CuIrCoSn (F-43m)

This crystal was derived from MnRhCoSn (F-43m) by replacing Rh by Ir, then replacing Mn by Cu.

Structure relaxed by PBEsol in the program VASP. Also run on that structure: r2SCAN (GPAW). Relaxed separately: the machine-learned potential SevenNet-0.

Computing times, on virtual CPUs of a shared AMD EPYC server
Method | k-points | One run
PBEsol (VASP) | 10×10×10 | not given
r2SCAN (GPAW) | 10×10×10 | 3.7 min on 4 CPUs
RPA@PBEsol (VASP) | n/a | not given
SevenNet-0 | n/a | under 1 s on 1 CPU
PBEsol+DMFT (w2dynamics) | 18×18×18 | not given
One run is the wall time to compute the 4-atom cell from scratch, at fixed geometry with those k-points, plus any analysis of its bands, orbitals and charges, which differs between methods. The RPA's time for a cell covers about twenty starts of its program, on the primitive cell and several k-meshes, which count as one run. DMFT's k-points and times are for primitive cells, which can have fewer atoms, and one run covers its bands and all the iterations of its loop.

The properties listed below are for a state with no moment on Co. The Fermi velocity is from interpolated bands, which at times puts it 10 to 20% too low. The density of states is a broadened average over interpolated bands, and can be 20% or more from the value at the Fermi level itself.

data_CuIrCoSn
_symmetry_space_group_name_H-M 'F-43m'
_symmetry_Int_Tables_number 216
_cell_length_a 6.044
_cell_length_b 6.044
_cell_length_c 6.044
_cell_angle_alpha 90
_cell_angle_beta 90
_cell_angle_gamma 90
loop_
_atom_site_label
_atom_site_fract_x
_atom_site_fract_y
_atom_site_fract_z
Cu1 0 0 0
Co1 0.25 0.25 0.25
Ir1 0.25 0.25 0.75
Sn1 0 0 0.5

At 0 K, SevenNet-0 finds almost no stiffness against one strain. The RPA's numerical error is about 5 meV per atom in a crystal with a clear gap and 15 in one without (40 in a magnetic metal), or at times three times that, so it doesn't resolve smaller differences. Its formation energies count from magnetic elements whose own energies can be 0.1 to 0.2 eV per atom off. In RPA@PBEsol (VASP), at the PBEsol geometry and so with some strain energy, this crystal's formation energy from the elements is −0.013 eV/atom.

Formation energy (eV/atom): PBEsol gives 0.013, SevenNet-0 gives 0.020
Volume per atom (Å³): PBEsol gives 13.80, SevenNet-0 gives 14.33
Density of states at E_F (states/eV per atom): PBEsol gives 0.61, r2SCAN gives 0.49
Mean Fermi velocity (10⁵ m/s): PBEsol gives 3.7, r2SCAN gives 4.5

It has no band gap in PBEsol, and the states at the Fermi level are mainly Co d and Ir d. Dynamical mean-field theory (PBEsol+DMFT in w2dynamics; U = 7.3 eV and J = 0.88 eV on Co d) describes the paramagnet at 600 K. Such results depend on U and J. The paramagnet is a Fermi liquid. It has a mass enhancement of 1.7 and no large unscreened d moment.